Crystal record: Ti2CrCN2 (Immm)

The starting structure is that of TiN (Fm-3m), with 1/3 of the N replaced by C and 1/3 of the Ti replaced by Cr in one ordered arrangement.

Structure relaxed by r2SCAN in our DFT code. Also run on that structure: the hybrid HSE06 (our DFT code). Relaxed separately: PBEsol (our DFT code).

Computing times, on virtual CPUs of a shared AMD EPYC server
Method | k-points | One run
r2SCAN (our DFT code) | 13×13×13 | 2.7 min on 1 CPU
r2SCAN (VASP) | 13×13×13 | not given
PBEsol (our DFT code) | 13×13×13 | 1.8 min on 1 CPU
r2SCAN+rVV10 (our DFT code) | 13×13×13 | 41 s on 2 CPUs
MS-B86bl (VASP) | 13×13×13 | not given
HSE06 (our DFT code) | 12×12×12 | 40 s on 16 CPUs
HISS (our DFT code) | 12×12×12 | 54 s on 16 CPUs
PBEsol+DMFT (w2dynamics) | 12×12×12 | not given
One run is the wall time to compute the 6-atom cell from scratch, at fixed geometry with those k-points, plus any analysis of its bands, orbitals and charges, which differs between methods. DMFT's k-points and times are for primitive cells, which can have fewer atoms, and one run covers its bands and all the iterations of its loop.

r2SCAN tends to overstate a metal's moments. The formation energy's elemental references include diamond-cubic C. HSE06 tends to make a metal's bands too wide and its moments too large, so a GGA is often nearer to measurement. The density of states is a broadened average over interpolated bands, and can be 20% or more from the value at the Fermi level itself. Bulk Ti2CrCN2 was computed with parallel spins. At its relaxed geometry under PBEsol, the lower of two antiparallel starts ends within 15 meV per magnetic atom, so the true order is left open. That test may not hold for r2SCAN, which finds much larger moments.

{"space_group": "Immm (No. 71)", "abc_angstrom": [2.995, 4.22, 8.991], "angles": [90, 90, 90], "sites": [["C", "2d", 0, 0.5, 0], ["N", "4j", 0.5, 0, 0.1644], ["Ti", "4i", 0, 0, 0.3379], ["Cr", "2a", 0, 0, 0]]}

Property | r2SCAN | HSE06 | PBEsol
Formation energy (eV/atom) | −1.294 | n/a | −1.172
Spin moment per atom (μB) | 0.40 | 0.41 | 0.33
Volume per atom (Å³) | 9.47 | n/a | 9.15
Bulk modulus (GPa) | n/a | n/a | 270
Density of states at E_F (states/eV per atom) | 0.22 | 0.15 | 0.44
Shear modulus (GPa) | n/a | n/a | 184

It has no band gap in r2SCAN, and the states at the Fermi level are mainly Ti d and Cr d. It has none in HSE06 or HISS either. Dynamical mean-field theory (PBEsol+DMFT in w2dynamics; U = 5.7 eV and J = 0.7 eV on Cr d; U = 4.6 eV and J = 0.57 eV on Ti d; a static U of 6 eV on N p) describes the paramagnet at 600 K. Such results depend on U and J, and some true Mott insulators stay metals. The paramagnet is a bad metal, in which d electrons of Cr scatter too strongly to form quasiparticles, so it has no mass enhancement. It has unscreened d moments of up to 1.9 μB.

At 0 K, PBEsol finds no imaginary vibration at the zone centre.